Relaxed structures: WSe2

One point defect at a time was put into WSe2: Se vacancy; Se-on-W antisite; O interstitial. The perfect cell has 24 atoms. Its lattice was held, and the atoms relaxed.

A neutral Se-on-W antisite in WSe2 (P63/mmc), 24-atom cell, spin-polarized, relaxed in PBE+D3(BJ) (VASP):
{"group": "Amm2", "cell": {"a": 12.792, "b": 6.562, "c": 11.365}, "sites": [["Se", "2b", 0.5, 0, 0.3946], ["Se", "4c", 0.1315, 0, 0.8288], ["Se", "4c", 0.1317, 0, 0.3292], ["Se", "4c", 0.3695, 0, 0.6587], ["Se", "4c", 0.3697, 0, 0.1659], ["Se", "8f", 0.1322, 0.2495, 0.0792], ["Se", "8f", 0.362, 0.2305, 0.9129], ["W", "2a", 0, 0, 0.1624], ["W", "2a", 0, 0, 0.6618], ["W", "2b", 0.5, 0, 0.8239], ["W", "4d", 0, 0.2499, 0.4128], ["W", "4e", 0.5, 0.2365, 0.0781]]}

A neutral O interstitial in WSe2 (P63/mmc), 24-atom cell, relaxed in PBE+D3(BJ) (VASP):
25
Lattice="6.5618 0 0 -3.2809 5.6827 0 0 0 12.7916" pbc="T T T"
Se -0.067 1.857 1.513
Se 3.217 1.857 1.513
Se -1.706 4.696 1.513
Se 1.575 4.698 1.51
W 1.575 0.909 3.198
W 4.856 0.907 3.198
W -0.064 3.752 3.198
W 3.214 3.752 3.198
Se -0.067 1.857 4.882
Se 3.217 1.857 4.882
Se -1.706 4.696 4.882
Se 1.575 4.698 4.885
Se 1.574 0.909 7.83
Se 4.855 0.827 7.857
Se 0.005 3.792 7.857
Se 3.144 3.792 7.857
W 0.018 1.807 9.594
W 3.131 1.807 9.594
O 4.855 2.803 9.595
W 1.575 4.698 9.593
W -1.706 4.795 9.594
Se 4.856 0.826 11.33
Se 0.006 3.792 11.33
Se 3.143 3.792 11.33
Se 1.575 0.909 11.357
